Relaxed structures: ZrNb2N

In ZrNb2N, every Nb atom was replaced by V, Mo or Ta. Each began in the structure of ZrNb2N, and the atoms and the lattice relaxed within its symmetry.

ZrNb2N (P4/nmm), relaxed in MS-B86bl (VASP):
{"group": "P4/nmm", "origin": 2, "cell": {"a": 3.31, "c": 11.187}, "sites": [["N", "2c", 0.25, 0.25, 0.0984], ["Nb", "2c", 0.25, 0.25, 0.2882], ["Nb", "2c", 0.25, 0.25, 0.5741], ["Zr", "2c", 0.25, 0.25, 0.9004]]}

ZrMo2N (P4/nmm), relaxed in HSE06 (our DFT code):
{"group": "P4/nmm", "origin": 2, "cell": {"a": 3.174, "c": 10.951}, "sites": [["Mo", "2c", 0.25, 0.25, 0.2971], ["Mo", "2c", 0.25, 0.25, 0.5778], ["N", "2c", 0.25, 0.25, 0.0948], ["Zr", "2c", 0.25, 0.25, 0.8867]]}

ZrMo2N (P4/nmm), held on the lattice of ZrNb2N, relaxed in r2SCAN (our DFT code):
{"group": "P4/nmm", "origin": 2, "cell": {"a": 3.313, "c": 11.208}, "sites": [["Mo", "2c", 0.25, 0.25, 0.2975], ["Mo", "2c", 0.25, 0.25, 0.5787], ["N", "2c", 0.25, 0.25, 0.096], ["Zr", "2c", 0.25, 0.25, 0.8877]]}

ZrMo2N (P4/nmm), held on the lattice of ZrNb2N, relaxed in PBEsol (our DFT code):
{"group": "P4/nmm", "origin": 2, "cell": {"a": 3.277, "c": 11.171}, "sites": [["Mo", "2c", 0.25, 0.25, 0.2967], ["Mo", "2c", 0.25, 0.25, 0.5781], ["N", "2c", 0.25, 0.25, 0.0975], ["Zr", "2c", 0.25, 0.25, 0.8906]]}

ZrMo2N (P4/nmm), held on the lattice of ZrNb2N, relaxed in MS-B86bl (VASP):
{"group": "P4/nmm", "origin": 2, "cell": {"a": 3.31, "c": 11.187}, "sites": [["Mo", "2c", 0.25, 0.25, 0.2976], ["Mo", "2c", 0.25, 0.25, 0.5781], ["N", "2c", 0.25, 0.25, 0.0964], ["Zr", "2c", 0.25, 0.25, 0.8877]]}

ZrMo2N (P4/nmm), held on the lattice of ZrNb2N, relaxed in HSE06 (our DFT code):
{"group": "P4/nmm", "origin": 2, "cell": {"a": 3.309, "c": 11.128}, "sites": [["Mo", "2c", 0.25, 0.25, 0.2983], ["Mo", "2c", 0.25, 0.25, 0.5801], ["N", "2c", 0.25, 0.25, 0.0961], ["Zr", "2c", 0.25, 0.25, 0.8882]]}
